Relaxed structures: ZrSi

One point defect at a time was put into ZrSi: Si interstitial; C interstitial. The perfect cell has 32 atoms. Its lattice was held, and the atoms relaxed.

A neutral Si interstitial in ZrSi (Pnma), 32-atom cell, relaxed in PBE:
33
Lattice="-7.0154 0 -5.3213 7.0154 0 -5.3213 0 -7.6087 -5.3213" pbc="T T T"
Si 0.223 -6.707 -12.541
Si -3.217 -6.679 -11.393
Si 3.812 -6.616 -11.394
Zr -1.263 -4.755 -11.279
Zr -5.754 -6.637 -9.96
Zr 1.214 -6.642 -9.994
Zr 1.214 -2.869 -9.994
Si -3.775 -4.755 -9.884
Si 3.19 -4.755 -9.9
Zr -2.212 -6.908 -8.734
Zr 4.725 -6.654 -8.672
Si -0.301 -4.755 -8.696
Zr 4.725 -2.857 -8.672
Zr -2.212 -2.602 -8.734
Si -0.231 -0.895 -8.733
Si 6.671 -4.755 -8.618
Si -2.619 -4.755 -7.604
Si 0.351 -6.688 -7.258
Zr -5.035 -4.755 -7.315
Zr 2.29 -4.755 -7.325
Si 0.351 -2.823 -7.258
Zr -4.74 -0.964 -7.329
Zr 2.275 -0.938 -7.329
Si -6.792 -2.804 -7.22
Si -3.204 -2.895 -6.073
Si 3.798 -2.832 -6.072
Zr -1.238 -0.994 -5.986
Zr 5.778 -0.908 -5.986
Zr -0.959 -4.755 -5.838
Zr 1.261 -2.874 -4.639
Si -3.858 -0.995 -4.624
Si 3.157 -0.907 -4.624
Si -0.231 -1.008 -3.412

A neutral C interstitial in ZrSi (Pnma), 32-atom cell, relaxed in PBE:
33
Lattice="-7.0154 0 -5.3213 7.0154 0 -5.3213 0 -7.6087 -5.3213" pbc="T T T"
Si 0.231 -6.709 -12.579
Si -3.201 -6.683 -11.409
Si 3.814 -6.555 -11.392
Zr -1.246 -4.755 -11.303
Zr -5.769 -6.669 -9.969
Zr 1.274 -6.674 -10.033
Si -3.844 -4.755 -10.002
Zr 1.274 -2.837 -10.033
Si 3.18 -4.755 -9.84
Si -0.157 -4.755 -8.772
Zr 4.731 -6.662 -8.691
Si 6.678 -4.755 -8.688
Zr 4.731 -2.848 -8.691
Si -0.309 -0.974 -8.74
Zr -2.255 -6.538 -8.637
Zr -2.255 -2.972 -8.637
Zr -4.93 -4.755 -7.377
Si 0.352 -6.668 -7.28
Zr 2.309 -4.755 -7.316
Si -6.785 -2.802 -7.258
Si 0.352 -2.843 -7.28
Zr -4.73 -0.985 -7.325
Zr 2.285 -0.917 -7.325
C -2.816 -4.755 -7.137
Si -3.202 -2.956 -6.07
Si 3.815 -2.828 -6.088
Zr -1.037 -4.755 -5.967
Zr -1.251 -1.003 -6.002
Zr 5.765 -0.9 -6.002
Zr 1.246 -2.842 -4.648
Si 3.234 -0.981 -4.592
Si -3.782 -0.921 -4.592
Si -0.309 -0.928 -3.418
